LiMgSc8Ag2Zn4 (P2/m)

LiMgSc8Ag2Zn4 was modelled from MgSc4AgZn2 (R-3m) by replacing 50% of the Mg by Li in an ordered pattern.

How was it computed?
The geometry is from r2SCAN (VASP, 520 eV cutoff) under symmetry constraints. Single-point runs followed with BEEF-vdW (VASP). Values from PBEsol (VASP) and the machine-learned potential MACE-MPA-0 follow a separate relaxation.

Computing times, on virtual CPUs of a shared Intel Xeon server
Method | k-points | One run
r2SCAN (VASP) | 7×4×4 | not given
r2SCAN (GPAW) | 7×4×4 | 79 min on 8 CPUs
PBEsol (VASP) | 7×4×4 | not given
BEEF-vdW (VASP) | 7×4×4 | not given
MACE-MPA-0 | n/a | under 1 s on 1 CPU
One run is the wall time to compute the 16-atom cell from scratch, at fixed geometry with those k-points, plus any analysis of its bands, orbitals and charges, which differs between methods.

BEEF-vdW is a GGA with nonlocal correlation for dispersion forces, fitted with surface chemistry in mind. The density of states is a broadened average over interpolated bands, and can be 20% or more from the value at the Fermi level itself.

Where are the atoms?
data_LiMgSc8Ag2Zn4
_symmetry_space_group_name_H-M 'P2/m'
_symmetry_Int_Tables_number 10
_cell_length_a 8.326
_cell_length_b 4.8
_cell_length_c 8.349
_cell_angle_alpha 90
_cell_angle_beta 109.49
_cell_angle_gamma 90
loop_
_atom_site_label
_atom_site_fract_x
_atom_site_fract_y
_atom_site_fract_z
Li1 0 0 0
Mg1 0.5 0.5 0
Sc1 0.1243 0 0.3779
Sc2 0.3705 0.5 0.6165
Sc3 0.1164 0.5 0.8675
Sc4 0.3711 0 0.1339
Zn1 0.742 0 0.2309
Zn2 0.2461 0.5 0.234
Ag1 0 0.5 0.5
Ag2 0.5 0 0.5

What does the calculation predict?
Method | Formation energy (eV/atom) | Volume per atom (Å³) | Bulk modulus (GPa) | Density of states within 0.4 eV of E_F (states/eV per atom)
r2SCAN | −0.269 | 19.66 | n/a | 0.82
PBEsol | −0.244 | 19.07 | n/a | 0.98
MACE-MPA-0 | −0.240 | 19.84 | 61 | n/a
BEEF-vdW | n/a | n/a | n/a | 1.02

It has no band gap in r2SCAN, and the states at the Fermi level are mainly Sc d.

What is known of its stability?
At 0 K, MACE-MPA-0 finds no imaginary vibration in a supercell of 32 atoms.